Relaxed structures: Ge

In pure Ge, one Ge atom in 36 was replaced by Al, P or In. All runs used one cell of 36 atoms, in which the atoms and the lattice relaxed.

In substituting for Ge in Ge (P-3m1), 1 in 36, relaxed in PBEsol (GPAW):
{"group": "R3m", "cell": {"a": 12.053, "c": 19.872}, "sites": [["Ge", "3a", 0, 0, 0.2617], ["Ge", "3a", 0, 0, 0.4654], ["Ge", "3a", 0, 0, 0.5904], ["Ge", "3a", 0, 0, 0.799], ["Ge", "3a", 0, 0, 0.9241], ["Ge", "9b", 0.1036, 0.5518, 0.7542], ["Ge", "9b", 0.1081, 0.5541, 0.6307], ["Ge", "9b", 0.1094, 0.5547, 0.0917], ["Ge", "9b", 0.1103, 0.5551, 0.4238], ["Ge", "9b", 0.1105, 0.5553, 0.2987], ["Ge", "9b", 0.111, 0.2221, 0.3011], ["Ge", "18c", 0.0006, 0.3351, 0.9228], ["Ge", "18c", 0.0014, 0.3342, 0.1317], ["In", "3a", 0, 0, 0.1326]]}
